Relaxed structures: ThN

In ThN, every Th atom was replaced by Zr or La. Each began in the structure of ThN, and the atoms and the lattice relaxed within its symmetry.

ThN (Fm-3m), relaxed in rVV10 (VASP):
{"group": "Fm-3m", "cell": {"a": 5.225}, "sites": [["N", "4a", 0, 0, 0], ["Th", "4b", 0, 0, 0.5]]}

ThN (Fm-3m), relaxed in MS2 (VASP):
{"group": "Fm-3m", "cell": {"a": 5.13}, "sites": [["N", "4a", 0, 0, 0], ["Th", "4b", 0, 0, 0.5]]}

LaN (Fm-3m), unstable to distortion according to a learned potential, relaxed in rVV10 (VASP):
{"group": "Fm-3m", "cell": {"a": 5.342}, "sites": [["La", "4b", 0, 0, 0.5], ["N", "4a", 0, 0, 0]]}

LaN (Fm-3m), held on the lattice of ThN, relaxed in r2SCAN (our DFT code):
{"group": "Fm-3m", "cell": {"a": 5.169}, "sites": [["La", "4b", 0, 0, 0.5], ["N", "4a", 0, 0, 0]]}

LaN (Fm-3m), held on the lattice of ThN, relaxed in PBEsol (our DFT code):
{"group": "Fm-3m", "cell": {"a": 5.124}, "sites": [["La", "4b", 0, 0, 0.5], ["N", "4a", 0, 0, 0]]}

LaN (Fm-3m), held on the lattice of ThN, relaxed in MS2 (VASP):
{"group": "Fm-3m", "cell": {"a": 5.13}, "sites": [["La", "4b", 0, 0, 0.5], ["N", "4a", 0, 0, 0]]}
